Relaxed structures: Fe2Ga2S5

Sheets with different numbers of (0001) layers were taken from layered Fe2Ga2S5, stacked as in the bulk. Each sheet stands free in vacuum, and its atoms and in-plane lattice relaxed.

A sheet of Fe2Ga2S5 (P-3m1), 1 layer, spin-polarized, not the ground state, relaxed in r2SCAN+rVV10:
9
Lattice="3.6207 0 0 -1.8103 3.1356 0 0 0 24.944" pbc="T T F"
S 0 2.09 6.532
Ga 1.81 1.045 7.557
S 1.81 1.045 9.755
Fe 0 2.09 11.04
S 0 0 12.472
Fe 1.81 1.045 13.904
S 0 2.09 15.189
Ga 0 2.09 17.387
S 1.81 1.045 18.412

A sheet of Fe2Ga2S5 (P-3m1), 1 layer, spin-polarized, not the ground state, relaxed in rVV10:
9
Lattice="3.6471 0 0 -1.8235 3.1584 0 0 0 24.944" pbc="T T F"
S 0 2.106 6.493
Ga 1.824 1.053 7.557
S 1.824 1.053 9.806
Fe 0 2.106 11.102
S 0 0 12.472
Fe 1.824 1.053 13.842
S 0 2.106 15.138
Ga 0 2.106 17.387
S 1.824 1.053 18.451

A sheet of Fe2Ga2S5 (P-3m1), 2 layers, spin-polarized, not the ground state, relaxed in r2SCAN+rVV10:
18
Lattice="3.6214 0 0 -1.8107 3.1363 0 0 0 40.0026" pbc="T T F"
S 0 2.091 6.532
Ga 1.811 1.045 7.556
S 1.811 1.045 9.755
Fe 0 2.091 11.038
S 0 0 12.471
Fe 1.811 1.045 13.903
S 0 2.091 15.186
Ga 0 2.091 17.385
S 1.811 1.045 18.407
S 0 2.091 21.595
Ga 1.811 1.045 22.617
S 1.811 1.045 24.817
Fe 0 2.091 26.099
S 0 0 27.532
Fe 1.811 1.045 28.964
S 0 2.091 30.247
Ga 0 2.091 32.446
S 1.811 1.045 33.471

A sheet of Fe2Ga2S5 (P-3m1), 2 layers, spin-polarized, not the ground state, relaxed in rVV10:
18
Lattice="3.6484 0 0 -1.8242 3.1596 0 0 0 40.0026" pbc="T T F"
S 0 2.106 6.492
Ga 1.824 1.053 7.556
S 1.824 1.053 9.805
Fe 0 2.106 11.1
S 0 0 12.47
Fe 1.824 1.053 13.839
S 0 2.106 15.132
Ga 0 2.106 17.382
S 1.824 1.053 18.444
S 0 2.106 21.559
Ga 1.824 1.053 22.62
S 1.824 1.053 24.87
Fe 0 2.106 26.164
S 0 0 27.533
Fe 1.824 1.053 28.903
S 0 2.106 30.197
Ga 0 2.106 32.447
S 1.824 1.053 33.51
